Relaxed structures: TaNbV2O10

Biaxial strain was applied to TaNbV2O10 in the (001) plane. Positive strain is tensile. Indices refer to the conventional cell of the ordered crystal (Amm2). The atoms and the rest of the lattice relaxed, so that the only stress is the imposed one.

TaNbV2O10 (Amm2), +1% biaxial strain in the (001) plane, relaxed in PBE (Quantum ESPRESSO):
{"group": "Amm2", "cell": {"a": 7.033, "b": 7.06, "c": 9.083}, "sites": [["Nb", "2a", 0, 0, 0.2037], ["O", "2a", 0, 0, 0.992], ["O", "2b", 0.5, 0, 0.493], ["O", "4c", 0.207, 0, 0.6979], ["O", "4c", 0.294, 0, 0.1946], ["O", "4d", 0, 0.2217, 0.3084], ["O", "4e", 0.5, 0.2252, 0.8075], ["Ta", "2b", 0.5, 0, 0.7027], ["V", "2a", 0, 0, 0.7971], ["V", "2b", 0.5, 0, 0.2948]]}

TaNbV2O10 (Amm2), +2% biaxial strain in the (001) plane, relaxed in PBE (Quantum ESPRESSO):
{"group": "Amm2", "cell": {"a": 7.103, "b": 7.13, "c": 9.037}, "sites": [["Nb", "2a", 0, 0, 0.2044], ["O", "2a", 0, 0, 0.9919], ["O", "2b", 0.5, 0, 0.493], ["O", "4c", 0.208, 0, 0.7001], ["O", "4c", 0.2932, 0, 0.1966], ["O", "4d", 0, 0.2222, 0.3063], ["O", "4e", 0.5, 0.2259, 0.8053], ["Ta", "2b", 0.5, 0, 0.7035], ["V", "2a", 0, 0, 0.7963], ["V", "2b", 0.5, 0, 0.2942]]}

TaNbV2O10 (Amm2), +3% biaxial strain in the (001) plane, relaxed in PBE (Quantum ESPRESSO):
{"group": "Amm2", "cell": {"a": 7.173, "b": 7.2, "c": 8.993}, "sites": [["Nb", "2a", 0, 0, 0.2051], ["O", "2a", 0, 0, 0.9918], ["O", "2b", 0.5, 0, 0.493], ["O", "4c", 0.2089, 0, 0.7023], ["O", "4c", 0.2925, 0, 0.1989], ["O", "4d", 0, 0.2228, 0.304], ["O", "4e", 0.5, 0.2265, 0.8031], ["Ta", "2b", 0.5, 0, 0.7044], ["V", "2a", 0, 0, 0.7956], ["V", "2b", 0.5, 0, 0.2936]]}

TaNbV2O10 (Amm2), +3% biaxial strain in the (001) plane, other dimensions held, relaxed in PBE (Quantum ESPRESSO):
{"group": "Amm2", "cell": {"a": 7.173, "b": 7.2, "c": 9.132}, "sites": [["Nb", "2a", 0, 0, 0.203], ["O", "2a", 0, 0, 0.9913], ["O", "2b", 0.5, 0, 0.4929], ["O", "4c", 0.2086, 0, 0.7048], ["O", "4c", 0.2929, 0, 0.2014], ["O", "4d", 0, 0.2219, 0.3016], ["O", "4e", 0.5, 0.2257, 0.801], ["Ta", "2b", 0.5, 0, 0.7025], ["V", "2a", 0, 0, 0.7972], ["V", "2b", 0.5, 0, 0.2954]]}
